Relaxed structures: MoSi7C8

The amount of Ga in MoSi7C8 was varied, by putting it in place of one Si atom (site 5 of 7) in cells of 64 and 16 atoms. In each cell the atoms and the lattice relaxed.

Ga substituting for Si (site 5 of 7) in MoSi7C8 (R3m), 3.57% Ga, relaxed in r2SCAN:
{"group": "R3m", "cell": {"a": 6.194, "c": 61.859}, "sites": [["C", "3a", 0, 0, 0.0953], ["C", "3a", 0, 0, 0.2569], ["C", "3a", 0, 0, 0.3471], ["C", "3a", 0, 0, 0.4693], ["C", "3a", 0, 0, 0.5508], ["C", "3a", 0, 0, 0.7214], ["C", "3a", 0, 0, 0.8431], ["C", "3a", 0, 0, 0.9654], ["C", "9b", 0, 0.5, 0.0953], ["C", "9b", 0.0003, 0.5002, 0.2581], ["C", "9b", 0.0012, 0.5006, 0.5506], ["C", "9b", 0.1667, 0.3334, 0.1766], ["C", "9b", 0.1667, 0.3335, 0.8026], ["C", "9b", 0.167, 0.334, 0.0547], ["C", "9b", 0.1686, 0.3371, 0.681], ["C", "9b", 0.1757, 0.3514, 0.2999], ["Ga", "3a", 0, 0, 0.2894], ["Mo", "3a", 0, 0, 0.9993], ["Mo", "9b", 0.1693, 0.3386, 0.3326], ["Si", "3a", 0, 0, 0.1259], ["Si", "3a", 0, 0, 0.3778], ["Si", "3a", 0, 0, 0.5], ["Si", "3a", 0, 0, 0.5814], ["Si", "3a", 0, 0, 0.7521], ["Si", "3a", 0, 0, 0.8738], ["Si", "9b", 0, 0.5, 0.126], ["Si", "9b", 0.0001, 0.5, 0.874], ["Si", "9b", 0.0002, 0.5001, 0.2889], ["Si", "9b", 0.1667, 0.3334, 0.8333], ["Si", "9b", 0.1669, 0.3337, 0.0854], ["Si", "9b", 0.1669, 0.3338, 0.7115], ["Si", "9b", 0.1669, 0.3338, 0.9146]]}

Ga substituting for Si (site 5 of 7) in MoSi7C8 (R3m), 3.57% Ga, relaxed in PBEsol:
{"group": "R3m", "cell": {"a": 6.186, "c": 61.822}, "sites": [["C", "3a", 0, 0, 0.0345], ["C", "3a", 0, 0, 0.1569], ["C", "3a", 0, 0, 0.2787], ["C", "3a", 0, 0, 0.4492], ["C", "3a", 0, 0, 0.5307], ["C", "3a", 0, 0, 0.653], ["C", "3a", 0, 0, 0.743], ["C", "3a", 0, 0, 0.9048], ["C", "9b", 0, 0.5, 0.1567], ["C", "9b", 0.0002, 0.5001, 0.5307], ["C", "9b", 0.0007, 0.5004, 0.2787], ["C", "9b", 0.0036, 0.5018, 0.6524], ["C", "9b", 0.0181, 0.509, 0.0333], ["C", "9b", 0.1667, 0.3334, 0.238], ["C", "9b", 0.1668, 0.3336, 0.0752], ["C", "9b", 0.1672, 0.3345, 0.7827], ["Ga", "3a", 0, 0, 0.7105], ["Mo", "3a", 0, 0, 0.0008], ["Mo", "9b", 0.0053, 0.5026, 0.0008], ["Si", "3a", 0, 0, 0.1262], ["Si", "3a", 0, 0, 0.248], ["Si", "3a", 0, 0, 0.4185], ["Si", "3a", 0, 0, 0.5], ["Si", "3a", 0, 0, 0.6223], ["Si", "3a", 0, 0, 0.8741], ["Si", "9b", 0.0001, 0.5001, 0.5001], ["Si", "9b", 0.0002, 0.5001, 0.7111], ["Si", "9b", 0.0003, 0.5001, 0.4187], ["Si", "9b", 0.0004, 0.5002, 0.248], ["Si", "9b", 0.0005, 0.5002, 0.6219], ["Si", "9b", 0.1667, 0.3334, 0.2074], ["Si", "9b", 0.1667, 0.3334, 0.4593]]}

Ga substituting for Si (site 5 of 7) in MoSi7C8 (R3m), 14.3% Ga, relaxed in r2SCAN:
16
Lattice="0 2.7004 -1.5591 0 0 -3.1182 -20.6946 -0.9001 1.5591" pbc="T T T"
Mo -20.68 1.8 -3.118
C -18.793 1.8 -3.118
Si -12.835 1.8 -3.118
C -10.929 1.8 -3.118
Si -5.304 1.8 -3.118
C -3.402 1.8 -3.118
Si -15.354 0.9 -1.559
C -13.449 0.9 -1.559
Si -10.323 0.9 -1.559
C -8.423 0.9 -1.559
Si -2.794 0.9 -1.559
C -0.907 0.9 -1.559
Ga -17.939 0 0
C -15.934 0 0
Si -7.814 0 0
C -5.912 0 0

Ga substituting for Si (site 5 of 7) in MoSi7C8 (R3m), 14.3% Ga, relaxed in PBEsol:
16
Lattice="0 2.6963 -1.5567 0 0 -3.1134 -20.6887 -0.8988 1.5567" pbc="T T T"
Mo -20.677 1.798 -3.113
C -18.789 1.798 -3.113
Si -12.832 1.798 -3.113
C -10.927 1.798 -3.113
Si -5.301 1.798 -3.113
C -3.4 1.798 -3.113
Si -15.349 0.899 -1.557
C -13.446 0.899 -1.557
Si -10.321 0.899 -1.557
C -8.421 0.899 -1.557
Si -2.793 0.899 -1.557
C -0.903 0.899 -1.557
Ga -17.932 0 0
C -15.931 0 0
Si -7.811 0 0
C -5.91 0 0
